Relaxed structures: CoSi

In CoSi, every Co atom was replaced by Ni or Ru. Each began in the structure of CoSi, and the atoms and the lattice relaxed within its symmetry.

RuSi (P213), held on the lattice of CoSi, relaxed in PBEsol (VASP):
{"group": "P2_13", "cell": {"a": 4.386}, "sites": [["Ru", "4a", 0.1428, 0.1428, 0.1428], ["Si", "4a", 0.1566, 0.3434, 0.6566]]}
